Triclinic TaNbAs2P2 from first principles

This crystal was derived from NbAsP (C2/m; itself made from NbP2 by substitution) by replacing 50% of the Nb by Ta in an ordered pattern.

Method
Our DFT code relaxed the cell in r2SCAN, with our DFT code's soft PAW datasets, plane waves to 500 eV, Gaussian smearing of 0.02 eV. A copy was also relaxed with the hybrid HSE06 (our DFT code) and PBEsol (our DFT code).

Computing times, on virtual CPUs of a shared AMD EPYC server
Method | k-points | One run
r2SCAN (our DFT code) | 6×4×4 | 93 s on 1 CPU
r2SCAN (VASP) | 6×4×4 | not given
PBEsol (our DFT code) | 6×4×4 | 70 s on 1 CPU
TM (VASP) | 6×4×4 | not given
r2SCAN+D3(BJ)-ATM (our DFT code) | 6×4×4 | 50 s on 1 CPU
LC-ωPBE (our DFT code) | 4×3×3 | 81 s on 2 CPUs
HSE06 (our DFT code) | 4×3×3 | 68 s on 2 CPUs
One run is the wall time to compute the 12-atom cell from scratch, at fixed geometry with those k-points, plus any analysis of its bands, orbitals and charges, which differs between methods. Semilocal runs correct the energies, forces and stresses of LC-ωPBE (our DFT code) and HSE06 (our DFT code) for a coarse k-mesh, and a single run's time leaves them out.

The formation energy's elemental references include orthorhombic P.

Structure
The crystal is triclinic (P-1). Its primitive cell in POSCAR format:
TaNbAs2P2
1.0
-2.1629 1.6707 -3.998
0.0004 6.6867 0.0014
5.5455 -1.6722 -3.9812
P As Ta Nb
4 4 2 2
Direct
0.2903 0.1525 0.9005
0.2888 0.6533 0.9004
0.7112 0.8467 0.0996
0.7097 0.3475 0.0995
0.7541 0.1927 0.5285
0.7539 0.6944 0.5277
0.2461 0.8056 0.4723
0.2459 0.3073 0.4715
0.8793 0.983 0.8112
0.1207 0.517 0.1888
0.8797 0.4825 0.8103
0.1203 0.0175 0.1897

Properties
Formation energy (eV/atom): r2SCAN gives −0.655, HSE06 gives −0.723, PBEsol gives −0.658
Volume per atom (Å³): r2SCAN gives 17.15, HSE06 gives 16.86, PBEsol gives 16.72
Bulk modulus (GPa): PBEsol gives 154
Shear modulus (GPa): PBEsol gives 104
Debye temperature from elasticity (K): PBEsol gives 463

It has no band gap in r2SCAN. It has none in HSE06 either.

Stability
At 0 K, r2SCAN finds no imaginary vibration at the zone centre.